Relaxed structures from a DFT study of interstitial Si in As2Se3 (C2/m)

They can include metastable forms and reference structures, such as a clean host or a free molecule. Learned potentials proposed many of the starting structures, and made any amorphous part.

A periodic cell (20 As, 30 Se and 1 Si atoms, charge +3, net moment 1 μB), relaxed in DD-RSH-CAM:
51
Lattice="-0.8078 0 9.4708 6.8407 -9.333 0.0162 6.8407 9.333 0.0162" pbc="T T T"
Se 5.02 -5.613 0.22
Se 4.993 -1.866 0.157
Se 5.02 1.883 0.218
Se 11.841 -0.012 0.302
Se 5 5.613 0.287
As 2.693 1.806 1.245
As 9.534 3.796 1.262
As 9.575 -3.819 1.426
As 2.645 -1.865 1.367
As 9.575 0.088 1.425
Si 6.846 -1.867 1.487
Se 7.144 7.467 2.614
Se 7.171 -7.514 2.74
Se 7.169 3.781 2.738
Se 7.089 -3.643 2.93
Se 7.088 -0.091 2.929
Se 3.475 -3.71 3.186
Se 10.401 -1.866 3.241
Se 3.477 -0.024 3.186
Se 10.383 1.897 3.222
Se 3.544 3.701 3.207
As 1.24 -0.051 4.038
As 8.078 5.651 4.052
As 8.245 -5.864 4.221
As 8.242 2.131 4.218
As 8.32 -1.868 4.394
As 4.715 -1.867 5.325
As 4.747 5.527 5.338
As 4.785 -5.582 5.36
As 11.589 0.072 5.357
As 4.785 1.848 5.359
Se 9.388 -3.762 6.238
Se 9.389 0.031 6.241
Se 2.506 1.855 6.239
Se 2.523 -1.867 6.296
Se 9.346 3.745 6.257
Se 5.737 -7.432 6.706
Se 5.707 -3.732 6.705
Se 5.707 -0.003 6.704
Se 5.737 3.7 6.703
Se 5.599 7.466 6.858
As 3.29 -3.848 8.011
As 3.29 0.112 8.008
As 10.333 -1.866 8.116
As 10.189 1.88 8.229
As 3.349 3.718 8.213
Se 7.878 -5.605 9.243
Se 1.024 0.002 9.175
Se 7.878 1.87 9.243
Se 7.865 5.596 9.192
Se 7.686 -1.871 9.379

A periodic cell (20 As, 30 Se and 1 Si atoms, charge +2), relaxed in DD-RSH-CAM:
51
Lattice="-0.8078 0 9.4708 6.8407 -9.333 0.0162 6.8407 9.333 0.0162" pbc="T T T"
Se 11.833 -0.025 0.195
Se 5.04 -5.557 0.267
Se 5.059 -1.845 0.272
Se 5.044 1.875 0.264
Se 4.989 5.548 0.278
As 2.708 -1.885 1.342
As 9.5 -3.726 1.402
As 9.516 0.001 1.356
As 2.652 1.878 1.383
As 9.537 3.735 1.388
Se 7.101 -7.376 2.588
Se 7.09 7.345 2.554
Se 7.226 0.017 2.721
Se 7.179 3.708 2.704
Se 7.161 -3.696 2.776
Se 3.871 0.006 3.11
Se 3.481 -3.735 3.178
Se 10.367 -1.875 3.208
Se 10.373 1.88 3.237
Se 3.476 3.739 3.163
As 0.128 -0.016 3.972
As 8.149 -1.855 4.139
As 8.135 1.868 4.11
As 8.102 5.566 4.079
As 8.144 -5.517 4.162
Si 2.351 -0.007 4.731
As 4.731 -5.621 5.349
As 4.715 5.604 5.339
As 5.006 -1.882 5.382
As 11.342 -0.006 5.409
As 4.995 1.893 5.383
Se 2.624 -1.854 6.078
Se 2.606 1.846 6.074
Se 9.31 -3.758 6.178
Se 9.361 3.758 6.264
Se 9.145 0.013 6.474
Se 5.676 -7.516 6.646
Se 5.643 7.483 6.661
Se 5.768 -3.743 6.761
Se 5.812 0.011 6.769
Se 5.734 3.76 6.77
As 10.058 -1.809 8.17
As 10.083 1.828 8.154
As 3.392 -3.815 8.276
As 3.371 0.004 8.316
As 3.345 3.775 8.317
Se 1.035 -0.014 9.228
Se 7.847 -5.623 9.309
Se 7.809 -1.849 9.286
Se 7.84 1.878 9.266
Se 7.895 5.604 9.285

A periodic cell (20 As, 30 Se and 1 Si atoms, charge +1, net moment 1 μB), relaxed in DD-RSH-CAM:
51
Lattice="-0.8078 0 9.4708 6.8407 -9.333 0.0162 6.8407 9.333 0.0162" pbc="T T T"
Se 5.08 -5.486 0.267
Se 4.976 -1.832 0.32
Se 11.94 0 0.278
Se 4.973 1.835 0.326
Se 5.077 5.491 0.272
As 9.659 0.001 1.311
As 9.604 -3.689 1.369
As 2.612 -1.949 1.417
As 2.611 1.953 1.418
As 9.607 3.694 1.37
Se 7.052 -7.022 2.611
Se 7.059 7.028 2.616
Se 7.197 -3.567 2.708
Se 7.224 0.002 2.702
Se 7.203 3.571 2.712
Se 3.497 -3.778 3.206
Se 3.736 0.001 3.166
Se 3.492 3.779 3.201
Se 10.418 -1.857 3.259
Se 10.423 1.854 3.265
As 0.002 0.001 3.606
As 8.097 -5.405 4.105
As 8.15 -1.79 4.102
As 8.154 1.791 4.105
As 8.104 5.407 4.111
Si 2.102 0.002 4.693
As 4.837 -1.86 5.337
As 4.836 1.861 5.336
As 4.768 -5.603 5.377
As 11.548 -0.004 5.354
As 4.771 5.598 5.383
Se 2.452 -1.843 6.055
Se 2.45 1.847 6.055
Se 9.407 -3.696 6.332
Se 9.407 3.694 6.33
Se 9.257 0 6.536
Se 5.767 -7.493 6.649
Se 5.701 -3.671 6.746
Se 5.681 0.003 6.718
Se 5.704 3.671 6.748
Se 5.766 7.487 6.657
As 10.189 -1.802 8.114
As 10.192 1.799 8.114
As 3.362 -3.788 8.277
As 3.36 3.788 8.282
As 3.265 0 8.385
Se 7.94 -1.849 9.238
Se 7.943 1.852 9.237
Se 7.878 -5.551 9.306
Se 0.951 -0.004 9.331
Se 7.879 5.547 9.311

A periodic cell (20 As, 30 Se and 1 Si atoms), relaxed in DD-RSH-CAM:
51
Lattice="-0.8078 0 9.4708 6.8407 -9.333 0.0162 6.8407 9.333 0.0162" pbc="T T T"
Se 5.005 -5.598 0.202
Se 5.06 -1.978 0.301
Se 11.854 0.084 0.269
Se 5.066 1.813 0.373
Se 5.153 5.596 0.427
As 2.812 -1.933 1.286
As 9.568 0.014 1.328
As 2.685 1.898 1.277
As 9.504 3.618 1.324
As 9.676 -3.698 1.372
Se 6.881 -7.256 2.315
Se 7.107 -3.466 2.474
Se 7.149 -0.02 2.783
Se 7.144 3.607 2.768
Se 7.197 7.294 2.885
Se 3.652 -0.077 3.099
Se 3.533 -3.818 3.244
Se 10.34 1.823 3.249
Se 10.372 -1.892 3.3
Se 3.254 3.669 3.322
As 7.77 -5.548 3.832
As 8.079 -1.897 4.061
Si 1.726 -0.664 4.109
As 8.104 1.803 4.141
As 8.159 5.384 4.172
As 7.246 -8.126 4.562
As 4.777 -1.841 5.257
As 11.725 0.075 5.322
As 4.688 -5.582 5.378
As 4.851 1.879 5.439
As 4.843 5.631 5.353
Se 2.414 -1.746 6.053
Se 9.325 3.693 6.256
Se 9.513 -3.769 6.394
Se 9.335 -0.107 6.465
Se 2.692 1.899 6.497
Se 5.859 7.516 6.612
Se 5.659 -3.664 6.669
Se 5.776 -0.078 6.677
Se 5.89 3.764 6.705
Se 5.507 -7.474 6.94
As 10.206 -1.832 8.092
As 10.065 1.723 8.087
As 3.395 0.141 8.202
As 3.332 -3.814 8.274
As 3.539 3.819 8.272
Se 8.02 -5.559 9.195
Se 7.981 -1.911 9.223
Se 1.084 0 9.179
Se 7.862 5.504 9.274
Se 7.707 1.789 9.381

A periodic cell (20 As and 30 Se atoms), relaxed in HSE06:
50
Lattice="-0.8078 0 9.4708 6.8407 -9.333 0.0162 6.8407 9.333 0.0162" pbc="T T T"
Se 5 -5.578 0.241
Se 4.981 -1.863 0.256
Se 11.814 0.037 0.301
Se 4.964 1.873 0.292
Se 4.961 5.627 0.301
As 9.524 -3.697 1.322
As 2.697 -1.83 1.306
As 9.535 0.031 1.323
As 2.687 1.891 1.307
As 9.515 3.758 1.32
Se 7.06 -7.446 2.732
Se 7.059 -3.707 2.731
Se 7.079 0.015 2.734
Se 7.13 3.754 2.725
Se 7.108 7.49 2.753
Se 3.47 -3.705 3.218
Se 10.265 -1.868 3.185
Se 3.444 0.031 3.184
Se 10.288 1.847 3.223
Se 3.41 3.752 3.177
As 8.027 -5.576 4.051
As 8.043 -1.846 4.064
As 1.219 0.031 4.057
As 8.066 1.877 4.077
As 8.095 5.628 4.094
As 4.754 -5.6 5.404
As 4.754 -1.853 5.399
As 11.613 0.01 5.421
As 4.803 1.886 5.432
As 4.812 5.61 5.429
Se 9.423 -3.721 6.314
Se 2.535 -1.84 6.272
Se 9.39 -0.019 6.29
Se 2.572 1.889 6.29
Se 9.379 3.739 6.28
Se 5.719 -3.717 6.742
Se 5.72 -7.464 6.764
Se 5.748 0.014 6.761
Se 5.78 3.752 6.766
Se 5.747 7.482 6.759
As 3.297 0.031 8.137
As 3.311 -3.715 8.161
As 10.116 -1.843 8.155
As 10.164 1.896 8.198
As 3.302 3.764 8.188
Se 7.862 -5.59 9.181
Se 7.851 -1.84 9.191
Se 1.014 0.002 9.191
Se 7.852 1.908 9.237
Se 7.851 5.601 9.233

A periodic cell (20 As, 30 Se and 1 Si atoms), relaxed in HSE06:
51
Lattice="-0.8078 0 9.4708 6.8407 -9.333 0.0162 6.8407 9.333 0.0162" pbc="T T T"
Se 4.997 -5.604 0.193
Se 5.062 -2.01 0.32
Se 11.855 0.103 0.267
Se 5.042 1.815 0.427
Se 5.157 5.572 0.483
As 2.848 -1.936 1.29
As 9.57 0.052 1.315
As 2.676 1.921 1.281
As 9.494 3.601 1.278
As 9.702 -3.65 1.408
Se 6.853 -7.241 2.371
Se 7.092 -3.489 2.496
Se 7.14 -0.038 2.776
Se 7.131 3.592 2.778
Se 7.188 7.253 2.872
Se 3.624 -0.085 3.093
Se 10.33 1.805 3.228
Se 3.523 -3.827 3.264
Se 10.368 -1.91 3.308
Se 3.227 3.665 3.34
As 7.749 -5.496 3.839
As 8.079 -1.894 4.053
Si 1.712 -0.717 4.097
As 8.104 1.787 4.125
As 8.149 5.355 4.177
As 7.278 -8.161 4.578
As 4.766 -1.824 5.233
As 4.665 -5.532 5.346
As 11.859 0.073 5.278
As 4.85 5.607 5.348
As 4.818 1.898 5.436
Se 2.42 -1.746 6.046
Se 9.331 3.673 6.237
Se 9.528 -3.774 6.424
Se 9.336 -0.132 6.481
Se 2.672 1.897 6.538
Se 5.648 -3.646 6.646
Se 5.773 -0.03 6.62
Se 5.902 7.498 6.571
Se 5.901 3.754 6.685
Se 5.508 -7.479 6.923
As 10.105 1.687 8.034
As 10.185 -1.794 8.06
As 3.375 0.213 8.21
As 3.34 -3.803 8.305
As 3.537 3.876 8.327
Se 8.028 -5.543 9.21
Se 7.997 -1.925 9.22
Se 1.099 0 9.178
Se 7.862 5.492 9.271
Se 7.69 1.782 9.391

A periodic cell (20 As, 30 Se and 1 Si atoms), relaxed in DD-RSH-CAM:
51
Lattice="-0.8078 0 9.4708 6.8407 -9.333 0.0162 6.8407 9.333 0.0162" pbc="T T T"
Se 5.005 -5.621 0.183
Se 5.074 -1.996 0.309
Se 11.841 0.095 0.261
Se 5.051 1.813 0.424
Se 5.164 5.587 0.469
As 2.831 -1.926 1.267
As 9.56 0.039 1.322
As 2.679 1.922 1.284
As 9.499 3.611 1.29
As 9.707 -3.656 1.401
Se 6.84 -7.23 2.37
Se 7.088 -3.489 2.498
Se 7.137 -0.033 2.785
Se 7.135 3.591 2.793
Se 7.199 7.272 2.854
Se 3.642 -0.097 3.105
Se 10.34 1.812 3.228
Se 3.543 -3.824 3.283
Se 10.368 -1.901 3.295
Se 3.232 3.665 3.348
As 7.744 -5.499 3.851
As 8.076 -1.89 4.066
Si 1.713 -0.708 4.1
As 8.112 1.79 4.143
As 8.155 5.359 4.195
As 7.29 -8.138 4.586
As 4.762 -1.825 5.238
As 4.644 -5.522 5.295
As 11.842 0.089 5.301
As 4.844 5.621 5.342
As 4.832 1.887 5.438
Se 2.405 -1.756 6.062
Se 9.308 3.682 6.231
Se 9.52 -3.782 6.407
Se 9.316 -0.13 6.463
Se 2.683 1.906 6.537
Se 5.653 -3.67 6.629
Se 5.887 7.508 6.592
Se 5.774 -0.059 6.654
Se 5.907 3.762 6.684
Se 5.504 -7.474 6.921
As 10.079 1.7 8.04
As 10.186 -1.802 8.065
As 3.393 0.17 8.21
As 3.362 -3.807 8.28
As 3.546 3.849 8.317
Se 8.028 -5.558 9.202
Se 7.989 -1.929 9.226
Se 1.095 -0.019 9.185
Se 7.875 5.505 9.254
Se 7.685 1.79 9.387
